Relaxed structures: Zr8C4N3O

One point defect at a time was put into Zr8C4N3O: C vacancy (site 2 of 2); N vacancy; Zr vacancy (next to 3 C and 3 N). The perfect cell has 32 atoms. Its lattice was held, and the atoms relaxed.

Zr8C4N3O (R-3m), relaxed in r2SCAN (VASP):
{"group": "R-3m", "cell": {"a": 6.572, "c": 16.162}, "sites": [["C", "3a", 0, 0, 0], ["C", "9e", 0, 0.5, 0], ["N", "9d", 0, 0.5, 0.5], ["O", "3b", 0, 0, 0.5], ["Zr", "6c", 0, 0, 0.2509], ["Zr", "18h", 0.0059, 0.503, 0.7474]]}

Zr8C4N3O (R-3m), relaxed in PBEsol (Quantum ESPRESSO):
{"group": "R-3m", "cell": {"a": 6.521, "c": 16.001}, "sites": [["C", "3a", 0, 0, 0], ["C", "9e", 0, 0.5, 0], ["N", "9d", 0, 0.5, 0.5], ["O", "3b", 0, 0, 0.5], ["Zr", "6c", 0, 0, 0.2505], ["Zr", "18h", 0.0056, 0.5028, 0.7479]]}

A neutral C vacancy (site 2 of 2) in Zr8C4N3O (R-3m), 32-atom cell, relaxed in r2SCAN (VASP):
{"group": "C2/m", "cell": {"a": 11.383, "b": 6.572, "c": 11.424, "beta": 109.4}, "sites": [["C", "2a", 0, 0, 0], ["C", "2b", 0, 0.5, 0], ["C", "2d", 0, 0.5, 0.5], ["C", "4e", 0.25, 0.25, 0], ["C", "4f", 0.25, 0.25, 0.5], ["N", "4i", 0.2488, 0.5, 0.747], ["N", "8j", 0.0007, 0.2497, 0.7507], ["O", "4i", 0.2494, 0.5, 0.2487], ["Zr", "4i", 0.123, 0, 0.8783], ["Zr", "4i", 0.1239, 0.5, 0.3804], ["Zr", "4i", 0.1244, 0.5, 0.8757], ["Zr", "4i", 0.1287, 0, 0.3725], ["Zr", "8j", 0.1221, 0.2467, 0.1217], ["Zr", "8j", 0.1257, 0.2605, 0.6249]]}

A neutral C vacancy (site 2 of 2) in Zr8C4N3O (R-3m), 32-atom cell, relaxed in PBEsol (Quantum ESPRESSO):
{"group": "C2/m", "cell": {"a": 11.294, "b": 6.521, "c": 11.312, "beta": 109.44}, "sites": [["C", "2a", 0, 0, 0], ["C", "2b", 0, 0.5, 0], ["C", "2d", 0, 0.5, 0.5], ["C", "4e", 0.25, 0.25, 0], ["C", "4f", 0.25, 0.25, 0.5], ["N", "4i", 0.2488, 0.5, 0.7467], ["N", "8j", 0.0008, 0.2494, 0.7504], ["O", "4i", 0.2499, 0.5, 0.2491], ["Zr", "4i", 0.1229, 0, 0.8775], ["Zr", "4i", 0.1238, 0.5, 0.3794], ["Zr", "4i", 0.1244, 0.5, 0.8754], ["Zr", "4i", 0.1286, 0, 0.3721], ["Zr", "8j", 0.1225, 0.2469, 0.1225], ["Zr", "8j", 0.1261, 0.2603, 0.6257]]}

A neutral N vacancy in Zr8C4N3O (R-3m), 32-atom cell, relaxed in r2SCAN (VASP):
{"group": "C2/m", "cell": {"a": 11.383, "b": 6.572, "c": 11.424, "beta": 109.4}, "sites": [["C", "4i", 0.2498, 0, 0.2497], ["C", "4i", 0.2499, 0, 0.7489], ["C", "8j", 0.0004, 0.2496, 0.7503], ["N", "2a", 0, 0, 0], ["N", "4e", 0.25, 0.25, 0], ["N", "4f", 0.25, 0.25, 0.5], ["O", "2b", 0, 0.5, 0], ["O", "2c", 0, 0, 0.5], ["Zr", "4i", 0.1241, 0, 0.8741], ["Zr", "4i", 0.1255, 0.5, 0.8685], ["Zr", "4i", 0.1275, 0, 0.3725], ["Zr", "4i", 0.1277, 0.5, 0.3725], ["Zr", "8j", 0.1275, 0.2456, 0.1291], ["Zr", "8j", 0.1301, 0.2462, 0.6301]]}

A neutral N vacancy in Zr8C4N3O (R-3m), 32-atom cell, relaxed in PBEsol (Quantum ESPRESSO):
{"group": "C2/m", "cell": {"a": 11.294, "b": 6.521, "c": 11.312, "beta": 109.44}, "sites": [["C", "4i", 0.2499, 0, 0.7488], ["C", "4i", 0.25, 0.5, 0.75], ["C", "8j", 0.0003, 0.2499, 0.75], ["N", "2a", 0, 0, 0], ["N", "4e", 0.25, 0.25, 0], ["N", "4f", 0.25, 0.25, 0.5], ["O", "2b", 0, 0.5, 0], ["O", "2c", 0, 0, 0.5], ["Zr", "4i", 0.1243, 0, 0.8748], ["Zr", "4i", 0.1257, 0.5, 0.8695], ["Zr", "4i", 0.1275, 0, 0.3732], ["Zr", "4i", 0.1278, 0.5, 0.3726], ["Zr", "8j", 0.1271, 0.2457, 0.1281], ["Zr", "8j", 0.1299, 0.2459, 0.6298]]}

A neutral Zr vacancy (next to 3 C and 3 N) in Zr8C4N3O (R-3m), 32-atom cell, relaxed in r2SCAN (VASP):
{"group": "R3m", "cell": {"a": 6.572, "c": 32.325}, "sites": [["C", "3a", 0, 0, 0.5007], ["C", "3a", 0, 0, 0.9992], ["C", "9b", 0.003, 0.5015, 0.0004], ["C", "9b", 0.1726, 0.3453, 0.8316], ["N", "9b", 0.0165, 0.5082, 0.2528], ["N", "9b", 0.1672, 0.3345, 0.0825], ["O", "3a", 0, 0, 0.2491], ["O", "3a", 0, 0, 0.7506], ["Zr", "3a", 0, 0, 0.1249], ["Zr", "3a", 0, 0, 0.3745], ["Zr", "3a", 0, 0, 0.6252], ["Zr", "9b", 0.0117, 0.5059, 0.6238], ["Zr", "9b", 0.1681, 0.3363, 0.4615], ["Zr", "9b", 0.1682, 0.3364, 0.2074], ["Zr", "9b", 0.1692, 0.3384, 0.707]]}

A neutral Zr vacancy (next to 3 C and 3 N) in Zr8C4N3O (R-3m), 32-atom cell, relaxed in PBEsol (Quantum ESPRESSO):
{"group": "R3m", "cell": {"a": 6.521, "c": 32.002}, "sites": [["C", "3a", 0, 0, 0.5007], ["C", "3a", 0, 0, 0.9992], ["C", "9b", 0.0029, 0.5015, 0.0003], ["C", "9b", 0.1719, 0.3438, 0.8318], ["N", "9b", 0.0152, 0.5076, 0.2525], ["N", "9b", 0.1672, 0.3343, 0.0827], ["O", "3a", 0, 0, 0.2491], ["O", "3a", 0, 0, 0.7506], ["Zr", "3a", 0, 0, 0.1249], ["Zr", "3a", 0, 0, 0.3747], ["Zr", "3a", 0, 0, 0.6253], ["Zr", "9b", 0.0109, 0.5054, 0.6236], ["Zr", "9b", 0.1678, 0.3356, 0.4612], ["Zr", "9b", 0.1683, 0.3366, 0.2076], ["Zr", "9b", 0.1691, 0.3382, 0.7072]]}
